Relaxed structures: FeSb2

The outermost plane of Sb on both faces of a (010) film of FeSb2 was replaced by P, As or Sn. The film has 9 atoms in its cell. They relaxed, at the in-plane lattice that an earlier step gave it.

A (010) film of FeSb2, about 10 Å thick, spin-polarized, relaxed in PBE (VASP):
9
Lattice="3.3188 0 0 0 5.7446 0 0 0 21.398" pbc="T T F"
Sb 1.659 4.088 6.407
Fe 0 5.737 7.514
Sb 1.659 1.797 8.354
Sb 0 4.567 9.779
Fe 1.659 2.872 10.699
Sb 0 1.177 11.619
Sb 1.659 3.947 13.044
Fe 0 0.008 13.884
Sb 1.659 1.657 14.992

A (010) film of FeSb2, about 10 Å thick, with P for the outermost Sb, spin-polarized, relaxed in PBE (VASP):
9
Lattice="3.3188 0 0 0 5.7446 0 0 0 21.5857" pbc="T T F"
P 1.659 4.302 7.256
Fe 0 5.578 7.631
Sb 1.659 1.82 8.402
Sb 0 4.597 9.922
Fe 1.659 2.872 10.793
Sb 0 1.148 11.663
Sb 1.659 3.925 13.184
Fe 0 0.167 13.955
P 1.659 1.442 14.33

A (010) film of FeSb2, about 10 Å thick, with As for the outermost Sb, spin-polarized, relaxed in PBE (VASP):
9
Lattice="3.3188 0 0 0 5.7446 0 0 0 21.5857" pbc="T T F"
As 1.659 4.196 6.846
Fe 0 5.67 7.597
Sb 1.659 1.838 8.419
Sb 0 4.585 9.891
Fe 1.659 2.872 10.793
Sb 0 1.16 11.694
Sb 1.659 3.906 13.167
Fe 0 0.075 13.989
As 1.659 1.549 14.74

A (010) film of FeSb2, about 10 Å thick, with Sn for the outermost Sb, spin-polarized, relaxed in PBE (VASP):
9
Lattice="3.3188 0 0 0 5.7446 0 0 0 21.5857" pbc="T T F"
Sn 1.659 4.053 6.671
Fe 0 0.051 7.586
Sb 1.659 1.756 8.476
Sb 0 4.553 9.816
Fe 1.659 2.872 10.793
Sb 0 1.192 11.77
Sb 1.659 3.989 13.11
Fe 0 5.694 14
Sn 1.659 1.691 14.914
